AuZn2InSe4 (I-42m)

This crystal was derived from CuZn2InSe4 (I-42m) by replacing Cu by Au.

Structure relaxed by PBE in the program Quantum ESPRESSO. Also run on that structure: r2SCAN+D3(BJ) (VASP). Relaxed separately: the machine-learned potential PET-OMAD-S.

Computing times, on virtual CPUs of a shared server
Method | k-points | One run
PBE (Quantum ESPRESSO) | 6×6×6 | 3.6 min on 8 CPUs
r2SCAN+D3(BJ) (VASP) | 6×6×6 | not given
PET-OMAD-S | n/a | under 1 s on 1 CPU
One run is the wall time to compute the 8-atom cell from scratch, at fixed geometry with those k-points, plus any analysis of its bands, orbitals and charges, which differs between methods.

Tetragonal, I-42m (No. 121), with a = 5.912 Å, c = 11.868 Å
Au 2a (0, 0, 0)
Zn 4d (0, 1/2, 1/4)
Se 8i (0.248, 0.248, 0.1340)
In 2b (0, 0, 1/2)

Zn has 4 Se at 2.50 Å; In has 4 Se at 2.64 Å; Au has 4 Se at 2.62 Å.

Band gap (eV): PBE gives 0.00, r2SCAN+D3(BJ) gives 0.27
Formation energy (eV/atom): PBE gives −0.489, PET-OMAD-S gives −0.445
Volume per atom (Å³): PBE gives 25.92, PET-OMAD-S gives 24.63

It has no band gap in PBE.

At 0 K, PET-OMAD-S finds it unstable against strain.